Ga4Al2N3P3 (R3)

The starting structure is that of GaN (P6_3mc), with 1/2 of the N replaced by P and 1/3 of the Ga replaced by Al in one ordered arrangement.

Method
r2SCAN: meta-GGA DFT (VASP), gave the structure
PBEsol: plane-wave DFT (VASP), relaxed for itself
SevenNet-l3i5: machine-learned potential, relaxed for itself

Computing times, on virtual CPUs of a shared Intel Xeon server
Method | k-points | One run
r2SCAN (VASP) | 7×7×7 | 2.4 min on 8 CPUs
PBEsol (VASP) | 7×7×7 | 3.8 min on 2 CPUs
MS1 (VASP) | 7×7×7 | 5.3 min on 4 CPUs
HSE06 (VASP) | 6×6×6 | 40 min on 16 CPUs
SevenNet-l3i5 | n/a | under 1 s on 1 CPU
One run is the wall time to compute the 12-atom cell from scratch, at fixed geometry with those k-points, plus any analysis of its bands, orbitals and charges, which differs between methods. HSE06 (VASP) takes its exact exchange from every second k-point along each axis.

The formation energy's elemental references include orthorhombic P.

Structure
The crystal is trigonal (R3). Its primitive cell in fractional coordinates:
a, b, c = 6.779, 6.779, 6.779 Å; α, β, γ = 52.83°, 52.83°, 52.83°
N 0.6954 0.0413 0.3846
N 0.0413 0.3846 0.6954
N 0.3846 0.6954 0.0413
Al 0.6812 0.6812 0.6812
Al 0.3467 0.3467 0.3467
P 0.8753 0.8753 0.8753
P 0.21 0.21 0.21
P 0.5453 0.5453 0.5453
Ga 0.8186 0.1571 0.485
Ga 0.1571 0.485 0.8186
Ga 0.0095 0.0095 0.0095
Ga 0.485 0.8186 0.1571

Al has 3 N at 2.03 and 1 P at 2.37 to 2.38 Å.

Properties
Property | Method and value
Formation energy (eV/atom) | r2SCAN gives −0.525, PBEsol gives −0.441, SevenNet-l3i5 gives −0.378
Volume per atom (Å³) | r2SCAN gives 15.27, PBEsol gives 15.20, SevenNet-l3i5 gives 15.61
Bulk modulus (GPa) | SevenNet-l3i5 gives 79

It has no band gap in r2SCAN. It has none in HSE06 either.

Stability
At 0 K, SevenNet-l3i5 finds no imaginary vibration at the zone centre.